Computed properties of FeNi6 (Immm)

The starting structure is that of Ni (Fm-3m), with 1/7 of the Ni replaced by Fe in one ordered arrangement.

The geometry is from PBEsol (VASP, 450 eV cutoff) under symmetry constraints. Single-point runs followed with r2SCAN (VASP) and MS-PBEl (VASP). Values from the machine-learned potential SevenNet-0 follow a separate relaxation.

Computing times, on virtual CPUs of a shared Intel Xeon server
Method | k-points | One run
PBEsol (VASP) | 14×14×14 | not given
r2SCAN (VASP) | 14×14×14 | not given
MS-PBEl (VASP) | 14×14×14 | not given
SevenNet-0 | n/a | under 1 s on 1 CPU
PBEsol+DMFT (w2dynamics) | 14×14×14 | 18 min on 16 CPUs
One run is the wall time to compute the 7-atom cell from scratch, at fixed geometry with those k-points, plus any analysis of its bands, orbitals and charges, which differs between methods. DMFT's k-points and times are for primitive cells, which can have fewer atoms, and one run covers its bands and all the iterations of its loop.

MS-PBEl is a meta-GGA “made simple”, meant for molecules on metals. The density of states is a broadened average over interpolated bands, and can be 20% or more from the value at the Fermi level itself. The spins were started parallel, and another order may lie lower.

Formation energy (eV/atom): PBEsol gives −0.027, SevenNet-0 gives −0.018
Spin moment per atom (μB): PBEsol gives 0.88, r2SCAN gives 1.01, MS-PBEl gives 1.01
Volume per atom (Å³): PBEsol gives 10.48, SevenNet-0 gives 10.86
Bulk modulus (GPa): SevenNet-0 gives 184
Density of states within 0.4 eV of E_F (states/eV per atom): PBEsol gives 1.27, r2SCAN gives 0.96, MS-PBEl gives 0.90

It has no band gap in PBEsol, and the states at the Fermi level are mainly Ni d. Dynamical mean-field theory (PBEsol+DMFT in w2dynamics; U = 6.6 eV and J = 0.82 eV on Fe d; U = 8.5 eV and J = 0.93 eV on Ni d) describes the paramagnet at 600 K. Such results depend on U and J. The paramagnet is a metal whose carriers scatter off the localised d electrons of Fe, so no mass enhancement is given. It has unscreened d moments of up to 2.3 μB.

At 0 K, SevenNet-0 finds no imaginary vibration in a supercell of 56 atoms.

Orthorhombic, Immm (No. 71), with a = 2.451 Å, b = 3.480 Å, c = 17.195 Å
Fe 2a (0, 0, 0)
Ni 4i (0, 0, 0.4281), 4i (0, 0, 0.1434), 4i (0, 0, 0.2861)